Relaxed structures: BaThSb2

Films of BaThSb2 were cut with (10-10) or (11-20) faces. Each has the bulk's composition, and bare surfaces. Indices refer to the conventional cell of the ordered crystal (R-3m). The in-plane lattice was held at the bulk's, and all atoms relaxed.

BaThSb2 (R-3m), relaxed in PBEsol:
{"group": "R-3m", "cell": {"a": 4.615, "c": 23.596}, "sites": [["Ba", "3a", 0, 0, 0], ["Sb", "6c", 0, 0, 0.2395], ["Th", "3b", 0, 0, 0.5]]}

The (10-10) surface of BaThSb2 (R-3m), 9.3 Å film, relaxed in PBEsol:
28
Lattice="4.6153 0 0 0 23.5959 0 0 0 20.994" pbc="T T F"
Sb 2.308 3.186 5.696
Th 0 4.653 6.92
Ba 2.308 9.654 6.954
Sb 0 21.177 7.194
Ba 2.308 0.219 7.288
Sb 2.308 12.868 7.897
Th 2.308 19.48 8.037
Sb 2.308 6.558 8.214
Sb 0 2.149 8.851
Sb 0 10.959 8.98
Ba 0 15.169 9.269
Th 2.308 3.928 9.995
Ba 0 7.865 10.497
Sb 2.308 17.495 10.533
Th 0 19.663 10.497
Sb 2.308 21.831 10.461
Th 2.308 11.803 10.999
Ba 0 0.562 11.725
Sb 0 4.772 12.014
Sb 0 13.582 12.143
Sb 2.308 9.173 12.78
Th 2.308 19.846 12.957
Sb 2.308 2.863 13.097
Ba 2.308 15.512 13.706
Sb 0 18.15 13.8
Ba 2.308 6.076 14.04
Th 0 11.077 14.074
Sb 2.308 12.544 15.298

The (11-20) surface of BaThSb2 (R-3m), 9.2 Å film, relaxed in PBEsol:
16
Lattice="8.3044 0 0 -2.5651 7.5713 0 0 0 19.923" pbc="T T F"
Sb 1.794 1.873 6.463
Ba -1.283 3.786 6.51
Sb 3.945 5.698 6.463
Th 4.152 0 6.883
Th 2.87 3.786 8.639
Ba 0 0 8.67
Sb 5.419 1.872 8.885
Sb 0.32 5.699 8.885
Sb 1.603 1.914 11.038
Sb 4.137 5.658 11.038
Th 4.152 0 11.284
Ba -1.283 3.786 11.253
Th 2.87 3.786 13.04
Ba 0 0 13.413
Sb 5.228 1.913 13.46
Sb 0.512 5.658 13.46
